Trigonal Y3LuAl2O9 from first principles

Y3LuAl2O9 was built from YScO3 (P3m1; itself made from Y2O3 by substitution) by replacing Sc by Lu, then replacing 66.7% of the Lu by Al in an ordered pattern.

We optimised the atoms and lattice with plane-wave r2SCAN in VASP, keeping the symmetry. We then ran the hybrid PBE0@PBE (GPAW) on the result. For comparison we relaxed it with PBE (GPAW) and the machine-learned potential MACE-MPA-0.

Computing times, on virtual CPUs of a shared server
Method | k-points | One run
r2SCAN (VASP) | 4×5×5 | not given
r2SCAN (GPAW) | 4×5×5 | 28 min on 8 CPUs
PBE (GPAW) | 4×5×5 | 5.5 min on 8 CPUs
SCAN (GPAW) | 4×5×5 | 24 min on 8 CPUs
PBE0@PBE (GPAW) | 2×3×3 | 7 min on 4 CPUs
MACE-MPA-0 | n/a | under 1 s on 1 CPU
One run is the wall time to compute the 15-atom cell from scratch, at fixed geometry with those k-points, plus any analysis of its bands, orbitals and charges, which differs between methods.

A machine-learned potential finds that this structure, once disturbed, distorts and gains at least 17 meV per atom.

Property | r2SCAN | PBE0@PBE | PBE | MACE-MPA-0
Band gap (eV) | 4.68 | 6.39 | 3.84 | n/a
Formation energy (eV/atom) | −3.579 | n/a | −3.218 | −3.395
Volume per atom (Å³) | 12.63 | n/a | 12.90 | 12.89
Harmonic-mean electron mass (m_e) | 0.425 | n/a | 0.412 | n/a
Harmonic-mean hole mass (m_e) | 1.57 | n/a | 1.59 | n/a

In r2SCAN the gap is direct in this ordered cell; the valence edge is mainly O p.

At 0 K, MACE-MPA-0 finds it unstable, with imaginary vibration at the zone centre (down to 70i cm⁻¹).

The crystal is trigonal, P31m (No. 157), with a = 5.868 Å, c = 6.351 Å. Its sites are O 2b (1/3, 2/3, 0.374), 1a (0, 0, 0.402), 3c (0, 0.6068, 0.699), 3c (0, 0.3023, 0.027); Al 2b (1/3, 2/3, 0.653); Lu 1a (0, 0, 0.759); Y 3c (0, 0.6665, 0.203). Y has 6 O at 2.18 to 2.41 Å; Lu has 7 O at 2.27 to 2.46 Å; Al has 4 O at 1.77 to 1.83 Å.